Relaxed structures: InAlN2

One point defect at a time was put into InAlN2: Al-on-In antisite; In interstitial. The perfect cell has 28 atoms. Its lattice was held, and the atoms relaxed.

A neutral Al-on-In antisite in InAlN2 (R3m), 28-atom cell, relaxed in PBE (VASP):
{"group": "R3", "cell": {"a": 8.812, "c": 16.547}, "sites": [["Al", "3a", 0, 0, 0.2875], ["Al", "3a", 0, 0, 0.7837], ["Al", "9b", 0.0486, 0.236, 0.9509], ["Al", "9b", 0.1464, 0.7137, 0.2892], ["In", "9b", 0.0506, 0.2431, 0.453], ["In", "9b", 0.1418, 0.7182, 0.7869], ["N", "3a", 0, 0, 0.4012], ["N", "3a", 0, 0, 0.9058], ["N", "9b", 0.0476, 0.2387, 0.5867], ["N", "9b", 0.051, 0.2369, 0.065], ["N", "9b", 0.1401, 0.7111, 0.9211], ["N", "9b", 0.1614, 0.7095, 0.4045]]}

A neutral In interstitial in InAlN2 (R3m), 28-atom cell, relaxed in PBE (VASP):
29
Lattice="-4.9957 0.9614 5.5157 -3.3304 -3.8457 -5.5157 1.6652 -4.8071 5.5157" pbc="T T T"
N -1.679 -2.915 -1.876
N -3.401 -5.7 -1.657
N -5.113 -3.074 -1.691
Al -4.606 -4.851 -0.302
Al -1.777 -2.869 -0.023
Al -5.366 -2.456 0.099
In -2.514 -6.295 0.394
N -1.555 -0.896 0.412
N -6.524 -4.184 0.543
N -3.557 -3.494 0.549
In -1.722 -1.009 2.539
In -4.989 -6.739 2.709
In -3.32 -3.825 2.666
In -5.047 -0.965 2.703
In -6.705 -3.884 2.768
In -0.038 -3.795 2.769
In -1.778 -6.779 2.981
N -4.958 -4.794 3.571
N -1.675 -4.766 3.631
N -3.355 -1.913 3.639
Al -4.733 -4.791 5.426
Al -4.743 0.676 5.378
Al -1.552 -4.664 5.458
Al -3.556 -2.131 5.494
N -5.548 -6.413 5.93
N -1.824 -2.816 6.018
N -3.087 -5.515 6.084
N -5.17 -2.969 6.057
N -3.352 -3.853 9.069
